Monoclinic Ge6Sn2Se7Te from first principles

This crystal was derived from Pb6Sn2Se7Te (Pm; itself made from PbSe by substitution) by replacing Pb by Ge.

Structure relaxed by PBEsol in the program VASP. Also run on that structure: the hybrid HSE06 (VASP). Relaxed separately: the machine-learned potential PET-OMAD-S.

Computing times, on virtual CPUs of a shared server
Method | k-points | One run
PBEsol (VASP) | 4×9×4 | 3.9 min on 8 CPUs
r2SCAN (VASP) | 4×9×4 | 5.3 min on 16 CPUs
HSE06 (VASP) | 2×5×2 | 16 min on 6 CPUs
PET-OMAD-S | n/a | under 1 s on 1 CPU
One run is the wall time to compute the 16-atom cell from scratch, at fixed geometry with those k-points, plus any analysis of its bands, orbitals and charges, which differs between methods.

The HSE06 k-mesh misses a band edge, which was reached by a step of 0.11 eV along the PBEsol bands. Spin-orbit coupling is left out of the properties listed below, though the crystal holds Te.

Property | Method and value
Band gap (eV) | HSE06 gives 0.14
Formation energy (eV/atom) | PBEsol gives −0.264, PET-OMAD-S gives −0.270
Volume per atom (Å³) | PBEsol gives 23.58, PET-OMAD-S gives 23.68
Bulk modulus (GPa) | PET-OMAD-S gives 42

At 0 K, PET-OMAD-S finds no imaginary vibration in a supercell of 64 atoms.

Monoclinic, Pm (No. 6), with a = 9.873 Å, b = 4.022 Å, c = 10.093 Å, β = 109.7°
Se 1a (0.253, 0, 0.2610), 1a (0.488, 0, 0.0056), 1b (0.614, 1/2, 0.3798), 1a (0.749, 0, 0.7752), 1b (0.889, 1/2, 0.1311), 1a (0.013, 0, 0.5078), 1b (0.125, 1/2, 0.8913)
Sn 1a (0.749, 0, 0.2397), 1b (0.876, 1/2, 0.6182)
Te 1b (0.378, 1/2, 0.6380)
Ge 1a (0.999, 0, 0.9894), 1b (0.129, 1/2, 0.3572), 1a (0.242, 0, 0.7454), 1b (0.371, 1/2, 0.1077), 1a (0.491, 0, 0.4765), 1b (0.633, 1/2, 0.8759)